Tetragonal W2RuAl from first principles

This crystal was derived from W2RuPt (I4/mmm) by replacing Pt by Al.

The geometry is from r2SCAN (500 eV cutoff) under symmetry constraints. Values from the hybrid HSE06 follow a separate relaxation.

Computing times, on virtual CPUs of a shared AMD EPYC server
Method | k-points | One run
r2SCAN | 13×13×13 | 38 s on 1 CPU
HSE06 | 11×11×11 | 23 s on 8 CPUs
PBEsol+DMFT (w2dynamics) | 16×16×16 | not given
One run is the wall time to compute the 4-atom cell from scratch, at fixed geometry with those k-points, plus any analysis of its bands, orbitals and charges, which differs between methods. DMFT's k-points and times are for primitive cells, which can have fewer atoms, and one run covers its bands and all the iterations of its loop.

A machine-learned potential finds that this structure, once disturbed, distorts and gains at least 156 meV per atom. The plasma energy is the unscreened one, from the bands' slopes on the Fermi surface, which was sampled on a fine grid of its own, and not on the k-mesh. It is not the plasmon's energy, which is shifted by transitions between bands. Among metals that have been measured, Drude fits to optical data mostly come within 10% of such values for simple and noble metals. They are up to about 40% lower for transition metals and their compounds, and lower still for strongly correlated ones. The mean over directions is a root mean square. Spin-orbit coupling can matter with W: in tests on metals with 5d elements, it lowered the plasma energy by 5% typically and 17% at most. The product ρλ of resistivity and mean free path follows from the Fermi surface alone, which was sampled on a fine grid of its own, and not on the k-mesh. It assumes one mean free path λ for all electrons, and gives neither ρ nor λ by itself. The smaller it is, the less resistivity a thin film's or wire's surfaces add. As a guide to real films it is rough: among metals that have been measured, fits to resistivity against thickness match it for some, and are larger for most, at times tenfold. The mean over directions is a harmonic one, and can be far from the value in any one direction: here the values in the basal plane and along c differ by a factor of up to 1.6. Spin-orbit coupling can matter with W: in tests on W and Pt, it raised ρλ by 10 to 25%. HSE06 tends to make a metal's bands too wide and its moments too large, so a GGA is often nearer to measurement. The density of states is a broadened average over interpolated bands, and can be 20% or more from the value at the Fermi level itself.

The crystal is tetragonal (I4/mmm). Its primitive cell in JSON:
{"lattice_angstrom": [[-1.8459, 1.8459, 4.3618], [1.8459, -1.8459, 4.3618], [1.8459, 1.8459, -4.3618]], "species": ["Ru", "W", "W", "Al"], "fractional": [[0.0, 0.0, 0.0], [0.75, 0.25, 0.5], [0.25, 0.75, 0.5], [0.5, 0.5, 0.0]]}

At 0 K, PBEsol in a DFT program finds it unstable against strain.

Property | r2SCAN | HSE06
Volume per atom (Å³) | 14.86 | 14.73
Drude plasma energy (mean over directions), in eV | 5.69 | n/a
Resistivity times mean free path, ρλ (mean over directions), in 10⁻¹⁶ Ω m² | 8.90 | n/a
Density of states at E_F (states/eV per atom) | 0.72 | 0.58

It has no band gap in r2SCAN, and the states at the Fermi level are mainly W d and Ru d. It has none in HSE06 either. Dynamical mean-field theory (PBEsol+DMFT in w2dynamics; U = 4.7 eV and J = 0.62 eV on Ru d) describes the paramagnet at 600 K. Such results depend on U and J. The paramagnet is a Fermi liquid. It has a mass enhancement of 1.1 and no large unscreened d moment.